Magnetic moments of Mn4CoBi2 (I4/mcm)

The starting structure is that of Ti4FeBi2 (I4/m), with Fe replaced by Co, and Ti replaced by Mn.

VASP relaxed the atoms and the lattice in PBE, with PBE PAW potentials (Mn_pv, Co, Bi), a 520 eV cutoff, Gaussian smearing of 0.1 eV and 6×6×6 k-points along the computed cell's own vectors. The spins are collinear and spin–orbit coupling is left out, so no moment has an orbital part. An atom's moment is the part within a sphere round it, so the atoms' moments needn't add up to the cell's. In a test, such moments on V to Ni lay typically 0.2 to 0.4 μB from measured ordered moments. In a test, a search of spin orders like the one below ended with antiparallel spins for three in four known antiferromagnets, and with parallel ones for seven in eight ferromagnets.

Computing times, on virtual CPUs of a shared Intel Xeon server
Method | k-points | Work | Runs | Total CPU time
PBE (VASP) | 6×6×6 | 1 cell of 14 atoms, relaxed | 11 | 18 h
A total includes any relaxation, mostly from another method's geometry, and further runs for band edges, spin states, other properties or references, whose cells and meshes can differ.

The PBE formation energy is against the pure elements, each relaxed by the same method, and has no fitted corrections. In a test on known compounds, such values lay typically 0.05 eV per atom from measured enthalpies, and over 0.18 in one case of ten.

The crystal is tetragonal, I4/mcm (No. 140), with a = 10.342 Å, c = 4.877 Å. These and the sites are of the conventional cell, and the computed one has 14 atoms.

Element | Site | Position | Spin moment in PBE (μB)
Mn | 16k | 0.1902, 0.0824, 0 | 3.47
Co | 4a | 0, 0, 1/4 | 1.49
Bi | 8h | 0.1404, 0.3596, 0 | −0.25

Net spin moment of the 14-atom cell: PBE gives 30.76 μB
Formation energy: PBE gives 0.221 eV/atom
Volume: PBE gives 18.63 Å³ per atom

In PBE the state given has parallel spins, and no gap or one of under 0.1 eV. Its spins started with sizes of 4 μB on Mn and 2.5 μB on Co. The crystal was first relaxed from a start with parallel spins, and two other patterns of signs were then tried at that geometry. The first state is the one given. The nearest other had antiparallel spins that cancel, and lay 41 meV per atom of Co or Mn above it. An order that wasn't tried may lie lower. The relaxation kept the symmetry of the atoms and their starting spins. Any distortions of under 0.02 Å were then averaged out. The crystal started in the space group I4/m and ended in I4/mcm.

As the formation energy is positive, the crystal is unstable against its elements in this method.